Relaxed structures: Sc7AlN8

The amount of O in Sc7AlN8 was varied, by putting it in place of one N atom (site 2 of 4) in cells of 48 and 16 atoms. In each cell the atoms and the lattice relaxed.

Sc7AlN8 (R-3m), relaxed in r2SCAN (our DFT code):
{"group": "R-3m", "cell": {"a": 3.146, "c": 61.517}, "sites": [["Al", "3b", 0, 0, 0.5], ["N", "6c", 0, 0, 0.0636], ["N", "6c", 0, 0, 0.1849], ["N", "6c", 0, 0, 0.3121], ["N", "6c", 0, 0, 0.4393], ["Sc", "3a", 0, 0, 0], ["Sc", "6c", 0, 0, 0.1273], ["Sc", "6c", 0, 0, 0.2485], ["Sc", "6c", 0, 0, 0.3757]]}

Sc7AlN8 (R-3m), relaxed in mBEEF (VASP):
{"group": "R-3m", "cell": {"a": 3.157, "c": 61.76}, "sites": [["Al", "3b", 0, 0, 0.5], ["N", "6c", 0, 0, 0.0637], ["N", "6c", 0, 0, 0.1848], ["N", "6c", 0, 0, 0.3121], ["N", "6c", 0, 0, 0.4395], ["Sc", "3a", 0, 0, 0], ["Sc", "6c", 0, 0, 0.1274], ["Sc", "6c", 0, 0, 0.2484], ["Sc", "6c", 0, 0, 0.3758]]}

Sc7AlN8 (R-3m), relaxed in r2SCAN+D3(BJ) (our DFT code):
{"group": "R-3m", "cell": {"a": 3.134, "c": 61.278}, "sites": [["Al", "3b", 0, 0, 0.5], ["N", "6c", 0, 0, 0.0636], ["N", "6c", 0, 0, 0.1849], ["N", "6c", 0, 0, 0.3121], ["N", "6c", 0, 0, 0.4394], ["Sc", "3a", 0, 0, 0], ["Sc", "6c", 0, 0, 0.1273], ["Sc", "6c", 0, 0, 0.2485], ["Sc", "6c", 0, 0, 0.3757]]}

Sc7AlN8 (R-3m), relaxed in HSE06 (our DFT code):
{"group": "R-3m", "cell": {"a": 3.14, "c": 61.374}, "sites": [["Al", "3b", 0, 0, 0.5], ["N", "6c", 0, 0, 0.0636], ["N", "6c", 0, 0, 0.185], ["N", "6c", 0, 0, 0.3121], ["N", "6c", 0, 0, 0.4394], ["Sc", "3a", 0, 0, 0], ["Sc", "6c", 0, 0, 0.1273], ["Sc", "6c", 0, 0, 0.2485], ["Sc", "6c", 0, 0, 0.3757]]}

Sc7AlN8 (R-3m), relaxed in LDA (CP2K):
{"group": "R-3m", "cell": {"a": 3.103, "c": 60.62}, "sites": [["Al", "3b", 0, 0, 0.5], ["N", "6c", 0, 0, 0.0636], ["N", "6c", 0, 0, 0.185], ["N", "6c", 0, 0, 0.3121], ["N", "6c", 0, 0, 0.4393], ["Sc", "3a", 0, 0, 0], ["Sc", "6c", 0, 0, 0.1272], ["Sc", "6c", 0, 0, 0.2486], ["Sc", "6c", 0, 0, 0.3757]]}

O substituting for N (site 2 of 4) in Sc7AlN8 (R-3m), 4.17% O, relaxed in r2SCAN (our DFT code):
48
Lattice="-4.7158 -2.7225 -0.0001 -4.716 2.7228 -0.0002 1.5715 -0.9073 -20.5249" pbc="T T T"
N -6.289 0 -19.216
N -3.145 0.001 -19.216
N -0.001 0 -19.216
Sc -3.144 -1.814 -17.933
Sc -4.717 0.907 -17.933
Sc -1.571 0.907 -17.933
N -4.717 -0.907 -16.596
N -1.573 -0.907 -16.596
N -3.145 1.816 -16.594
Sc -6.29 -0.001 -15.338
Sc -3.144 0.002 -15.338
Sc 0.002 -0.001 -15.338
N -3.144 -1.811 -13.975
N -4.719 0.906 -13.975
N -1.569 0.906 -13.975
Sc -4.716 -0.907 -12.751
Sc -1.572 -0.907 -12.751
Sc -3.144 1.815 -12.701
N -6.304 -0.009 -11.348
N -3.144 0.018 -11.348
N 0.016 -0.009 -11.348
Al -3.144 -1.722 -10.312
Al -4.796 0.862 -10.312
Al -1.492 0.861 -10.312
N -4.716 -0.907 -9.144
N -1.573 -0.907 -9.144
O -3.145 1.816 -9.092
Sc -6.264 0.014 -7.785
Sc -3.144 -0.027 -7.785
Sc -0.024 0.014 -7.785
N -3.144 -1.817 -6.558
N -4.715 0.909 -6.558
N -1.574 0.909 -6.558
Sc -4.717 -0.907 -5.178
Sc -1.573 -0.907 -5.178
Sc -3.145 1.816 -5.19
N -6.287 0 -3.934
N -3.144 -0.001 -3.934
N -0.001 0 -3.934
Sc -3.144 -1.815 -2.59
Sc -4.716 0.908 -2.59
Sc -1.573 0.908 -2.59
N -4.716 -0.907 -1.312
N -1.572 -0.908 -1.311
N -3.144 1.815 -1.312
Sc -6.288 0 0
Sc -3.144 0 0
Sc 0 0 0.001

O substituting for N (site 2 of 4) in Sc7AlN8 (R-3m), 4.17% O, relaxed in PBEsol (our DFT code):
48
Lattice="-4.688 -2.7064 -0.0001 -4.6881 2.7067 -0.0002 1.562 -0.9018 -20.3889" pbc="T T T"
N -6.252 0.001 -19.09
N -3.126 0.001 -19.09
N -0.001 0 -19.09
Sc -3.125 -1.804 -17.815
Sc -4.689 0.902 -17.815
Sc -1.562 0.902 -17.815
N -4.689 -0.902 -16.49
N -1.563 -0.902 -16.49
N -3.126 1.805 -16.488
Sc -6.252 -0.001 -15.238
Sc -3.125 0.002 -15.238
Sc 0.001 -0.001 -15.238
N -3.126 -1.801 -13.888
N -4.691 0.901 -13.888
N -1.56 0.901 -13.888
Sc -4.689 -0.902 -12.666
Sc -1.563 -0.902 -12.666
Sc -3.126 1.805 -12.628
N -6.267 -0.009 -11.281
N -3.125 0.019 -11.281
N 0.016 -0.009 -11.281
Al -3.126 -1.727 -10.243
Al -4.755 0.864 -10.243
Al -1.496 0.864 -10.243
N -4.689 -0.902 -9.073
N -1.563 -0.902 -9.073
O -3.126 1.805 -9.041
Sc -6.225 0.015 -7.73
Sc -3.126 -0.03 -7.73
Sc -0.026 0.015 -7.729
N -3.125 -1.807 -6.509
N -4.686 0.904 -6.509
N -1.565 0.904 -6.509
Sc -3.126 1.805 -5.154
Sc -4.689 -0.902 -5.141
Sc -1.563 -0.902 -5.141
N -6.25 0.001 -3.904
N -3.125 -0.001 -3.904
N -0.001 0.001 -3.904
Sc -3.126 -1.805 -2.571
Sc -4.688 0.903 -2.571
Sc -1.564 0.903 -2.571
N -4.688 -0.902 -1.302
N -1.563 -0.902 -1.301
N -3.125 1.804 -1.302
Sc -6.25 0 0.001
Sc -3.125 0 0.001
Sc 0 0 0.001

O substituting for N (site 2 of 4) in Sc7AlN8 (R-3m), 4.17% O, relaxed in r2SCAN+D3(BJ) (our DFT code):
48
Lattice="-4.6969 -2.7116 -0.0001 -4.6971 2.7119 -0.0002 1.5651 -0.9036 -20.4434" pbc="T T T"
N -6.264 0 -19.14
N -3.132 0.001 -19.14
N -0.001 0 -19.14
Sc -3.131 -1.807 -17.861
Sc -4.698 0.904 -17.861
Sc -1.565 0.904 -17.861
N -4.698 -0.903 -16.53
N -1.566 -0.903 -16.53
N -3.132 1.808 -16.529
Sc -6.264 -0.001 -15.276
Sc -3.131 0.002 -15.276
Sc 0.002 -0.001 -15.276
N -3.132 -1.804 -13.919
N -4.7 0.903 -13.919
N -1.563 0.903 -13.919
Sc -4.697 -0.904 -12.696
Sc -1.566 -0.904 -12.696
Sc -3.132 1.808 -12.652
N -6.279 -0.009 -11.302
N -3.131 0.019 -11.302
N 0.016 -0.009 -11.301
Al -3.132 -1.722 -10.27
Al -4.772 0.861 -10.27
Al -1.491 0.861 -10.27
N -4.698 -0.903 -9.108
N -1.566 -0.904 -9.107
O -3.132 1.808 -9.065
Sc -6.238 0.014 -7.756
Sc -3.131 -0.028 -7.756
Sc -0.025 0.014 -7.756
N -3.131 -1.81 -6.533
N -4.695 0.905 -6.533
N -1.568 0.905 -6.533
Sc -4.698 -0.903 -5.158
Sc -1.566 -0.903 -5.158
Sc -3.132 1.808 -5.171
N -6.262 0 -3.918
N -3.131 -0.001 -3.918
N -0.001 0 -3.918
Sc -3.132 -1.808 -2.58
Sc -4.697 0.905 -2.58
Sc -1.567 0.905 -2.58
N -4.697 -0.904 -1.306
N -1.566 -0.904 -1.306
N -3.131 1.808 -1.307
Sc -6.262 0 0
Sc -3.131 0 0
Sc 0 0 0.001

O substituting for N (site 2 of 4) in Sc7AlN8 (R-3m), 12.5% O, relaxed in r2SCAN (our DFT code):
16
Lattice="-3.1421 0 0 1.571 -2.7211 0 1.571 0.907 20.5948" pbc="T T T"
N 0 -1.814 1.313
Sc -1.571 -0.907 2.587
N 0 0 3.937
Sc 0 -1.814 5.168
N -1.571 -0.907 6.584
Sc 0 0 7.74
N 0 -1.814 9.293
Al -1.571 -0.907 10.156
O 0 0 11.43
Sc 0 -1.814 12.873
N 1.571 -0.907 13.999
Sc 0 0 15.432
N 0 -1.814 16.661
Sc 1.571 -0.907 18.004
N 0 0 19.288
Sc -1.571 0.907 20.591

O substituting for N (site 2 of 4) in Sc7AlN8 (R-3m), 12.5% O, relaxed in PBEsol (our DFT code):
16
Lattice="-3.124 0 0 1.562 -2.7055 0 1.562 0.9018 20.4529" pbc="T T T"
N 0 -1.804 1.304
Sc -1.562 -0.902 2.568
N 0 0 3.908
Sc 0 -1.804 5.131
N -1.562 -0.902 6.532
Sc 0 0 7.687
N 0 -1.804 9.214
Al -1.562 -0.902 10.088
O 0 0 11.353
Sc 0 -1.804 12.788
N 1.562 -0.902 13.911
Sc 0 0 15.327
N 0 -1.804 16.551
Sc 1.562 -0.902 17.881
N 0 0 19.157
Sc -1.562 0.902 20.45

O substituting for N (site 2 of 4) in Sc7AlN8 (R-3m), 12.5% O, relaxed in mBEEF (VASP):
16
Lattice="-3.1522 0 0 1.5761 -2.7299 0 1.5761 0.91 20.6681" pbc="T T T"
Sc 0 0 0
N 0 -1.82 1.319
Sc -1.576 -0.91 2.609
N 0 0 3.953
Sc 0 -1.82 5.205
N -1.576 -0.91 6.611
Sc 0 0 7.782
N 0 -1.82 9.342
Al -1.576 -0.91 10.185
O 0 0 11.467
Sc 0 -1.82 12.897
N 1.576 -0.91 14.044
Sc 0 0 15.468
N 0 -1.82 16.716
Sc 1.576 -0.91 18.06
N 0 0 19.354

O substituting for N (site 2 of 4) in Sc7AlN8 (R-3m), 12.5% O, relaxed in r2SCAN+D3(BJ) (our DFT code):
16
Lattice="-3.1293 0 0 1.5647 -2.7101 0 1.5647 0.9034 20.51" pbc="T T T"
N 0 -1.807 1.308
Sc -1.565 -0.903 2.578
N 0 0 3.921
Sc 0 -1.807 5.15
N -1.565 -0.903 6.557
Sc 0 0 7.714
N 0 -1.807 9.254
Al -1.565 -0.903 10.117
O 0 0 11.379
Sc 0 -1.807 12.816
N 1.565 -0.903 13.941
Sc 0 0 15.364
N 0 -1.807 16.592
Sc 1.565 -0.903 17.928
N 0 0 19.208
Sc -1.565 0.903 20.507

O substituting for N (site 2 of 4) in Sc7AlN8 (R-3m), 12.5% O, relaxed in HSE06 (our DFT code):
16
Lattice="-3.1352 0 0 1.5676 -2.7152 0 1.5676 0.9051 20.5426" pbc="T T T"
N 0 -1.81 1.31
Sc -1.568 -0.905 2.582
N 0 0 3.927
Sc 0 -1.81 5.158
N -1.568 -0.905 6.568
Sc 0 0 7.721
N 0 -1.81 9.267
Al -1.568 -0.905 10.131
O 0 0 11.4
Sc 0 -1.81 12.843
N 1.568 -0.905 13.962
Sc 0 0 15.391
N 0 -1.81 16.62
Sc 1.568 -0.905 17.954
N 0 0 19.24
Sc -1.568 0.905 20.538

O substituting for N (site 2 of 4) in Sc7AlN8 (R-3m), 12.5% O, relaxed in LDA (CP2K):
16
Lattice="-3.0974 0 0 1.5487 -2.6824 0 1.5487 0.8941 20.284" pbc="T T T"
N 0 -1.788 1.294
Sc -1.549 -0.894 2.549
N 0 0 3.877
Sc 0 -1.788 5.094
N -1.549 -0.894 6.48
Sc 0 0 7.63
N 0 -1.788 9.139
Al -1.549 -0.894 10.006
O 0 0 11.258
Sc 0 -1.788 12.676
N 1.549 -0.894 13.793
Sc 0 0 15.196
N 0 -1.788 16.412
Sc 1.549 -0.894 17.731
N 0 0 18.998
Sc -1.549 0.894 20.281
